Relaxed structures: Cu3TaSe3S

In Cu3TaSe3S, one Ta atom in 4 was replaced by Ti, Sn or W. All runs used one cell of 32 atoms, in which the atoms and the lattice relaxed.

Cu3TaSe3S (R3m), relaxed in PBEsol (GPAW):
{"group": "R3m", "cell": {"a": 7.806, "c": 9.811}, "sites": [["Cu", "9b", 0.1694, 0.3388, 0.8361], ["S", "3a", 0, 0, 0.235], ["Se", "9b", 0.0088, 0.5044, 0.2525], ["Ta", "3a", 0, 0, 0.9993]]}

Cu3TaSe3S (R3m), relaxed in r2SCAN (GPAW):
{"group": "R3m", "cell": {"a": 7.91, "c": 9.92}, "sites": [["Cu", "9b", 0.1694, 0.3388, 0.8362], ["S", "3a", 0, 0, 0.2323], ["Se", "9b", 0.0038, 0.5019, 0.2532], ["Ta", "3a", 0, 0, 0.9994]]}

Ti substituting for Ta in Cu3TaSe3S (R3m), 1 in 4, relaxed in PBEsol (GPAW):
{"group": "R3m", "cell": {"a": 15.594, "c": 9.783}, "sites": [["Cu", "9b", 0.0814, 0.1629, 0.1687], ["Cu", "9b", 0.1688, 0.0844, 0.8371], ["Cu", "18c", 0.0027, 0.2514, 0.5027], ["S", "3a", 0, 0, 0.2327], ["S", "9b", 0.1667, 0.3334, 0.5684], ["Se", "9b", 0.0847, 0.1693, 0.9201], ["Se", "9b", 0.1621, 0.0811, 0.5862], ["Se", "18c", 0.0858, 0.4146, 0.9189], ["Ta", "9b", 0.0002, 0.5001, 0.9989], ["Ti", "3a", 0, 0, 0.9993]]}

Sn substituting for Ta in Cu3TaSe3S (R3m), 1 in 4, relaxed in PBEsol (GPAW):
{"group": "R3m", "cell": {"a": 15.603, "c": 9.765}, "sites": [["Cu", "9b", 0.0824, 0.1649, 0.1705], ["Cu", "9b", 0.17, 0.085, 0.8365], ["Cu", "18c", 0.0028, 0.2514, 0.5033], ["S", "3a", 0, 0, 0.2432], ["S", "9b", 0.0005, 0.5002, 0.2368], ["Se", "9b", 0.0909, 0.1819, 0.9147], ["Se", "9b", 0.1618, 0.0809, 0.5856], ["Se", "18c", 0.0856, 0.414, 0.9192], ["Sn", "3a", 0, 0, 0.9915], ["Ta", "9b", 0.1667, 0.3334, 0.3328]]}

Sn substituting for Ta in Cu3TaSe3S (R3m), 1 in 4, relaxed in r2SCAN (GPAW):
{"group": "R3m", "cell": {"a": 15.855, "c": 9.896}, "sites": [["Cu", "9b", 0.0829, 0.1658, 0.1723], ["Cu", "9b", 0.171, 0.0855, 0.8354], ["Cu", "18c", 0.0029, 0.2514, 0.5037], ["S", "3a", 0, 0, 0.2367], ["S", "9b", 0.0007, 0.5003, 0.2333], ["Se", "9b", 0.089, 0.1779, 0.9158], ["Se", "9b", 0.1649, 0.0825, 0.5862], ["Se", "18c", 0.0839, 0.4153, 0.9205], ["Sn", "3a", 0, 0, 0.9901], ["Ta", "9b", 0.1667, 0.3334, 0.3329]]}
